Relaxed structures: Hf3Ge2

The amount of Zr in Hf3Ge2 was varied, by putting it in place of one Hf atom (4-fold site) in cells of 20 and 10 atoms. In each cell the atoms and the lattice relaxed.

Zr substituting for Hf (4-fold site) in Hf3Ge2 (P4/mbm), 8.33% Zr, relaxed in r2SCAN (VASP):
{"group": "I4/m", "cell": {"a": 10.063, "c": 7.396}, "sites": [["Ge", "8h", 0.119, 0.2497, 0.5], ["Ge", "8h", 0.1199, 0.251, 0], ["Hf", "2b", 0, 0, 0.5], ["Hf", "4c", 0, 0.5, 0], ["Hf", "16i", 0.08, 0.7498, 0.2496], ["Zr", "2a", 0, 0, 0]]}

Zr substituting for Hf (4-fold site) in Hf3Ge2 (P4/mbm), 8.33% Zr, relaxed in PBEsol (GPAW):
{"group": "I4/m", "cell": {"a": 10.041, "c": 7.324}, "sites": [["Ge", "8h", 0.1194, 0.2496, 0.5], ["Ge", "8h", 0.1202, 0.2506, 0], ["Hf", "2b", 0, 0, 0.5], ["Hf", "4c", 0, 0.5, 0], ["Hf", "16i", 0.0794, 0.7498, 0.2495], ["Zr", "2a", 0, 0, 0]]}

Zr substituting for Hf (4-fold site) in Hf3Ge2 (P4/mbm), 16.7% Zr, relaxed in r2SCAN (VASP):
{"group": "P4/m", "cell": {"a": 7.131, "c": 3.694}, "sites": [["Ge", "4j", 0.1309, 0.3705, 0], ["Hf", "1c", 0.5, 0.5, 0], ["Hf", "4k", 0.1709, 0.6697, 0.5], ["Zr", "1a", 0, 0, 0]]}

Zr substituting for Hf (4-fold site) in Hf3Ge2 (P4/mbm), 16.7% Zr, relaxed in PBEsol (GPAW):
{"group": "P4/m", "cell": {"a": 7.11, "c": 3.659}, "sites": [["Ge", "4j", 0.1302, 0.3702, 0], ["Hf", "1c", 0.5, 0.5, 0], ["Hf", "4k", 0.1713, 0.6702, 0.5], ["Zr", "1a", 0, 0, 0]]}
